Relaxed structures: Mn2CoSi

In Mn2CoSi, one Si atom in 8 was replaced by Ni, Ge or Sb. All runs used one cell of 32 atoms, in which the atoms and the lattice relaxed.

Mn2CoSi (Pmmm), spin-polarized, relaxed in r2SCAN (doubtful):
{"group": "Pmmm", "cell": {"a": 2.885, "b": 3.907, "c": 3.982}, "sites": [["Co", "1f", 0.5, 0.5, 0], ["Mn", "1a", 0, 0, 0], ["Mn", "1d", 0.5, 0, 0.5], ["Si", "1g", 0, 0.5, 0.5]]}

Mn2CoSi (Pmmm), spin-polarized, relaxed in PBEsol:
{"group": "Pmmm", "cell": {"a": 2.853, "b": 3.866, "c": 3.881}, "sites": [["Co", "1f", 0.5, 0.5, 0], ["Mn", "1a", 0, 0, 0], ["Mn", "1d", 0.5, 0, 0.5], ["Si", "1g", 0, 0.5, 0.5]]}

Mn2CoSi (Pmmm), spin-polarized, relaxed in r2SCAN+rVV10 (doubtful):
{"group": "Pmmm", "cell": {"a": 2.873, "b": 3.896, "c": 3.967}, "sites": [["Co", "1f", 0.5, 0.5, 0], ["Mn", "1a", 0, 0, 0], ["Mn", "1d", 0.5, 0, 0.5], ["Si", "1g", 0, 0.5, 0.5]]}

Ni substituting for Si in Mn2CoSi (Pmmm), 1 in 8, spin-polarized, relaxed in r2SCAN (doubtful):
{"group": "Immm", "cell": {"a": 7.836, "b": 7.945, "c": 11.997}, "sites": [["Co", "8l", 0, 0.246, 0.3718], ["Co", "8l", 0, 0.255, 0.124], ["Mn", "8k", 0.25, 0.25, 0.25], ["Mn", "8m", 0.2491, 0, 0.1213], ["Mn", "8m", 0.2495, 0, 0.3693], ["Mn", "8n", 0.2459, 0.2434, 0.5], ["Ni", "2c", 0, 0, 0.5], ["Si", "2a", 0, 0, 0], ["Si", "2b", 0, 0.5, 0.5], ["Si", "2d", 0, 0.5, 0], ["Si", "4i", 0, 0, 0.2415], ["Si", "4j", 0, 0.5, 0.2609]]}

Ni substituting for Si in Mn2CoSi (Pmmm), 1 in 8, spin-polarized, relaxed in PBEsol:
{"group": "Immm", "cell": {"a": 7.693, "b": 7.723, "c": 11.501}, "sites": [["Co", "8m", 0.2488, 0.5, 0.1297], ["Co", "8m", 0.249, 0.5, 0.3761], ["Mn", "8k", 0.25, 0.25, 0.25], ["Mn", "8l", 0, 0.2488, 0.1233], ["Mn", "8l", 0, 0.2513, 0.3717], ["Mn", "8n", 0.2428, 0.2445, 0.5], ["Ni", "2c", 0, 0, 0.5], ["Si", "2a", 0, 0, 0], ["Si", "2b", 0, 0.5, 0.5], ["Si", "2d", 0, 0.5, 0], ["Si", "4i", 0, 0, 0.2506], ["Si", "4j", 0, 0.5, 0.2478]]}

Ge substituting for Si in Mn2CoSi (Pmmm), 1 in 8, spin-polarized, relaxed in r2SCAN (doubtful):
{"group": "Immm", "cell": {"a": 7.834, "b": 7.995, "c": 11.617}, "sites": [["Co", "8l", 0, 0.2504, 0.3749], ["Co", "8l", 0, 0.2523, 0.1265], ["Ge", "2a", 0, 0, 0], ["Mn", "8k", 0.25, 0.25, 0.25], ["Mn", "8m", 0.2477, 0.5, 0.3735], ["Mn", "8m", 0.2497, 0, 0.375], ["Mn", "8n", 0.2493, 0.2483, 0.5], ["Si", "2b", 0, 0.5, 0.5], ["Si", "2c", 0, 0, 0.5], ["Si", "2d", 0, 0.5, 0], ["Si", "4i", 0, 0, 0.2527], ["Si", "4j", 0, 0.5, 0.2478]]}

Ge substituting for Si in Mn2CoSi (Pmmm), 1 in 8, spin-polarized, relaxed in PBEsol:
{"group": "Immm", "cell": {"a": 7.744, "b": 7.779, "c": 11.453}, "sites": [["Co", "8l", 0, 0.25, 0.125], ["Co", "8l", 0, 0.2531, 0.3731], ["Ge", "2c", 0, 0, 0.5], ["Mn", "8k", 0.25, 0.25, 0.25], ["Mn", "8m", 0.248, 0.5, 0.1264], ["Mn", "8m", 0.2497, 0, 0.125], ["Mn", "8n", 0.2496, 0.2491, 0], ["Si", "2a", 0, 0, 0], ["Si", "2b", 0, 0.5, 0.5], ["Si", "2d", 0, 0.5, 0], ["Si", "4i", 0, 0, 0.2486], ["Si", "4j", 0, 0.5, 0.2502]]}

Sb substituting for Si in Mn2CoSi (Pmmm), 1 in 8, spin-polarized, relaxed in r2SCAN (doubtful):
{"group": "Immm", "cell": {"a": 7.906, "b": 8.061, "c": 11.64}, "sites": [["Co", "8l", 0, 0.2492, 0.1254], ["Co", "8l", 0, 0.2574, 0.3716], ["Mn", "8k", 0.25, 0.25, 0.25], ["Mn", "8m", 0.2427, 0.5, 0.1295], ["Mn", "8m", 0.2497, 0, 0.1248], ["Mn", "8n", 0.2467, 0.2473, 0], ["Sb", "2c", 0, 0, 0.5], ["Si", "2a", 0, 0, 0], ["Si", "2b", 0, 0.5, 0.5], ["Si", "2d", 0, 0.5, 0], ["Si", "4i", 0, 0, 0.2449], ["Si", "4j", 0, 0.5, 0.2507]]}

Sb substituting for Si in Mn2CoSi (Pmmm), 1 in 8, spin-polarized, relaxed in PBEsol:
{"group": "Immm", "cell": {"a": 7.784, "b": 7.826, "c": 11.546}, "sites": [["Co", "8l", 0, 0.2495, 0.1254], ["Co", "8l", 0, 0.2577, 0.3704], ["Mn", "8k", 0.25, 0.25, 0.25], ["Mn", "8m", 0.2429, 0.5, 0.1291], ["Mn", "8m", 0.2499, 0, 0.1252], ["Mn", "8n", 0.2471, 0.246, 0], ["Sb", "2c", 0, 0, 0.5], ["Si", "2a", 0, 0, 0], ["Si", "2b", 0, 0.5, 0.5], ["Si", "2d", 0, 0.5, 0], ["Si", "4i", 0, 0, 0.2458], ["Si", "4j", 0, 0.5, 0.2505]]}
